Relaxed structures: CsRbAuP

Films of CsRbAuP were cut with (010) or (110) faces. Each has the bulk's composition, and bare surfaces. Indices refer to the conventional cell of the ordered crystal (Ama2). The in-plane lattice was held at the bulk's, and all atoms relaxed.

The (110) surface of CsRbAuP (Ama2), 12.2 Å film, relaxed in r2SCAN:
40
Lattice="10.628 0 0 0 10.0829 0 0 0 23.8112" pbc="T T F"
Rb 1.247 8.152 5.103
Cs 5.584 5.901 6.304
Cs 4.971 1.631 6.866
Au 1.836 3.252 6.856
Rb 9.127 1.923 7.012
P 2.106 5.569 6.994
P 1.621 0.867 7.077
Au 7.121 8.957 7.569
Cs 10.318 7.824 8.736
Rb 3.344 8.094 8.903
Au 1.527 0.974 9.425
P 6.892 3.358 9.531
Au 6.942 5.723 9.499
P 6.755 8.056 9.697
Cs 10.446 4.128 9.862
Rb 3.486 4.159 9.868
Rb 8.706 0.643 11.152
Cs 5.015 0.712 11.198
P 1.478 1.096 11.791
Au 7.011 3.773 11.906
Au 1.5 8.815 11.906
P 1.478 6.45 12.02
Cs 5.015 6.835 12.613
Rb 8.706 6.903 12.659
Rb 3.486 3.388 13.944
Cs 10.446 3.419 13.949
P 6.755 9.574 14.114
Au 6.942 1.824 14.312
P 6.892 4.189 14.28
Au 1.527 6.572 14.386
Rb 3.344 9.536 14.908
Cs 10.318 9.805 15.075
Au 7.121 8.672 16.242
P 1.621 6.68 16.734
P 2.106 1.978 16.817
Rb 9.127 5.624 16.799
Cs 4.971 5.916 16.945
Au 1.836 4.295 16.955
Cs 5.584 1.646 17.507
Rb 1.247 9.478 18.709

The (110) surface of CsRbAuP (Ama2), 12.2 Å film, relaxed in PBEsol:
40
Lattice="10.4803 0 0 0 9.9383 0 0 0 23.8112" pbc="T T F"
Rb 1.297 7.98 5.183
Cs 5.502 5.788 6.424
Au 1.805 3.155 6.941
Cs 4.879 1.538 6.958
Rb 8.98 1.818 7.074
P 2.077 5.459 7.097
P 1.578 0.788 7.155
Au 6.986 8.796 7.667
Cs 10.155 7.667 8.755
Rb 3.295 7.925 8.98
Au 1.52 0.927 9.492
P 6.806 3.237 9.55
Au 6.853 5.594 9.585
P 6.655 7.909 9.79
Cs 10.299 4.034 9.898
Rb 3.452 4.074 9.919
Rb 8.609 0.611 11.161
Cs 4.948 0.673 11.186
P 1.466 1.107 11.846
Au 6.902 3.719 11.906
Au 1.477 8.688 11.906
P 1.466 6.332 11.966
Cs 4.948 6.766 12.625
Rb 8.609 6.828 12.651
Rb 3.452 3.364 13.893
Cs 10.299 3.405 13.913
P 6.655 9.468 14.022
Au 6.853 1.845 14.227
P 6.806 4.201 14.261
Au 1.52 6.512 14.319
Rb 3.295 9.452 14.832
Cs 10.155 9.71 15.056
Au 6.986 8.581 16.144
P 2.077 1.979 16.714
Rb 8.98 5.621 16.737
P 1.578 6.65 16.657
Au 1.805 4.283 16.87
Cs 4.879 5.9 16.853
Cs 5.502 1.651 17.387
Rb 1.297 9.396 18.628
